Relaxed structures: Bi2O2Te

Films of Bi2O2Te with (101) faces were cut to different thicknesses. Each has the bulk's composition, and bare surfaces. The in-plane lattice was held at the bulk's, and all atoms relaxed.

The (101) surface of Bi2O2Te (I4/mmm), 3.8 Å film, relaxed in PBEsol (Quantum ESPRESSO):
5
Lattice="6.9119 -0.0008 0 -1.1409 3.8047 0 0 0 15.6303" pbc="T T F"
O 3.622 3.16 6.84
Bi 5.376 1.612 6.915
Te 1.14 0.342 7.815
Bi 2.675 2.876 8.715
O 4.429 1.328 8.791

The (101) surface of Bi2O2Te (I4/mmm), 7.6 Å film, relaxed in PBEsol (Quantum ESPRESSO):
10
Lattice="6.9119 -0.0008 0 -1.1409 3.8047 0 0 0 19.4118" pbc="T T F"
Bi 5.415 1.624 6.773
O 3.701 3.183 6.911
Te 1.133 0.34 7.793
O 4.65 1.394 8.784
Bi 2.88 2.937 8.926
Bi 6.312 1.893 10.485
O 4.543 3.436 10.628
Te 2.288 0.686 11.619
O 5.491 1.647 12.501
Bi 3.777 3.206 12.639

The (101) surface of Bi2O2Te (I4/mmm), 11.3 Å film, relaxed in PBEsol (Quantum ESPRESSO):
15
Lattice="6.9119 -0.0008 0 -1.1409 3.8047 0 0 0 23.1933" pbc="T T F"
Bi 5.419 1.625 6.743
O 3.723 3.19 6.925
Te 1.152 0.346 7.771
O 4.672 1.401 8.769
Bi 2.963 2.962 8.983
Bi -0.524 1.916 10.378
O 4.606 3.455 10.634
Te 2.281 0.684 11.597
O 5.726 1.717 12.559
Bi 3.945 3.256 12.816
Bi 0.458 2.211 14.211
O 5.661 3.771 14.424
Te 3.409 1.022 15.422
O -0.302 1.983 16.268
Bi 4.914 3.547 16.45
